Crystal record: YAgIn (I4mm)

The starting structure is that of GdAg2 (I4/mmm), with half of the Ag replaced by In and Gd replaced by Y in one ordered arrangement.

GPAW relaxed the cell in PBE, with GPAW's PBE PAW data sets, plane waves to 550 eV, Gaussian smearing of 0.1 eV. A copy was also relaxed with the machine-learned potential PET-OMat-S.

Computing times, on virtual CPUs of a shared server
Method | k-points | One run
PBE (GPAW) | 11×11×11 | 4 min on 4 CPUs
PET-OMat-S | n/a | under 1 s on 1 CPU
One run is the wall time to compute the 3-atom cell from scratch, at fixed geometry with those k-points, plus any analysis of its bands, orbitals and charges, which differs between methods.

The density of states is a broadened average over interpolated bands, and can be 20% or more from the value at the Fermi level itself. The Fermi velocity is from interpolated bands, which at times puts it 10 to 20% too low.

Formation energy (eV/atom): PBE gives −0.308, PET-OMat-S gives −0.308
Volume per atom (Å³): PBE gives 23.52, PET-OMat-S gives 23.71
Bulk modulus (GPa): PBE gives 62, PET-OMat-S gives 60
Density of states at E_F (states/eV per atom): PBE gives 0.79
Shear modulus (GPa): PBE gives 26, PET-OMat-S gives 22
Debye temperature from elasticity (K): PBE gives 220, PET-OMat-S gives 203
Highest phonon at Γ (cm⁻¹): PBE gives 137, PET-OMat-S gives 136
Mean Fermi velocity (10⁵ m/s): PBE gives 4.1

It has no band gap in PBE.

At 0 K, PBE finds no imaginary vibration at the zone centre.

data_YAgIn
_symmetry_space_group_name_H-M 'I4mm'
_symmetry_Int_Tables_number 107
_cell_length_a 3.489
_cell_length_b 3.489
_cell_length_c 11.596
_cell_angle_alpha 90
_cell_angle_beta 90
_cell_angle_gamma 90
loop_
_atom_site_label
_atom_site_fract_x
_atom_site_fract_y
_atom_site_fract_z
Y1 0 0 0.0066
Ag1 0 0 0.6747
In1 0 0 0.3186